Hexagonal CdHgSeTe from first principles

This crystal was derived from SnHgSeTe (P-6m2; itself made from GaSe by substitution) by replacing Sn by Cd.

The geometry is from r2SCAN+rVV10 (our DFT code, 500 eV cutoff) under symmetry constraints. Single-point runs followed with the hybrid HSE06 (our DFT code). Values from rVV10 (our DFT code) follow a separate relaxation.

Computing times, on virtual CPUs of a shared AMD EPYC server
Method | k-points | One run
r2SCAN+rVV10 (our DFT code) | 9×9×3 | 1.8 min on 1 CPU
rVV10 (our DFT code) | 9×9×3 | 70 s on 1 CPU
r2SCAN (our DFT code) | 9×9×3 | 66 s on 1 CPU
v2-sregTM (VASP) | 9×9×3 | not given
HISS (our DFT code) | 5×5×2 | 2.2 min on 2 CPUs
HSE06 (our DFT code) | 9×9×3 | 2.9 min on 12 CPUs
One run is the wall time to compute the 8-atom cell from scratch, at fixed geometry with those k-points, plus any analysis of its bands, orbitals and charges, which differs between methods.

A machine-learned potential finds that this structure, once disturbed, distorts and gains at least 32 meV per atom. Spin-orbit coupling is left out of the properties listed below, though the crystal holds Hg and Te.

The crystal is hexagonal (P-6m2). Its primitive cell in fractional coordinates:
a, b, c = 4.475, 4.475, 15.497 Å; α, β, γ = 90°, 90°, 120°
Se 0.3333 0.6667 0.8812
Se 0.3333 0.6667 0.1188
Cd 0 0 0.8337
Cd 0 0 0.1663
Te 0 0 0.3699
Te 0 0 0.6301
Hg 0.3333 0.6667 0.3036
Hg 0.3333 0.6667 0.6964

Band gap (eV): r2SCAN+rVV10 gives 0.32, HSE06 gives 0.77, rVV10 gives 0.00
Formation energy (eV/atom): r2SCAN+rVV10 gives −0.273, rVV10 gives −0.151
Volume per atom (Å³): r2SCAN+rVV10 gives 33.59, rVV10 gives 34.46
Harmonic-mean electron mass (m_e): r2SCAN+rVV10 gives 0.155, HSE06 gives 0.177
Harmonic-mean hole mass (m_e): r2SCAN+rVV10 gives 0.23, HSE06 gives 0.26
Highest TO phonon at Γ (cm⁻¹): r2SCAN+rVV10 gives 156, rVV10 gives 144

In r2SCAN+rVV10 the gap is direct; the valence edge is mainly Te p; the conduction edge is mainly Cd s. The hybrid HISS in our DFT code disagrees on the band gap, giving 1.05 eV.

At 0 K, r2SCAN+rVV10 finds a vibration that is very soft or unstable, though local-orbital optB88-vdW in the program CP2K finds no imaginary vibration at the zone centre.